Relaxed structures: La2Br3I3

In La2Br3I3, every La atom was replaced by Sc or Nd. Each began in the structure of La2Br3I3, and the atoms and the lattice relaxed within its symmetry.

La2Br3I3 (P-6), relaxed in PBE (VASP):
{"group": "P-6", "cell": {"a": 8.584, "c": 4.553}, "sites": [["Br", "3k", 0.0926, 0.6778, 0.5], ["I", "3j", 0.3656, 0.088, 0], ["La", "1c", "1/3", "2/3", 0], ["La", "1f", "2/3", "1/3", 0.5]]}

Sc2Br3I3 (P-6), unstable to distortion according to a learned potential, relaxed in PBE (VASP):
{"group": "P-6", "cell": {"a": 10.965, "c": 3.682}, "sites": [["Br", "3k", 0.1814, 0.7172, 0.5], ["I", "3j", 0.4387, 0.1684, 0], ["Sc", "1c", "1/3", "2/3", 0], ["Sc", "1f", "2/3", "1/3", 0.5]]}
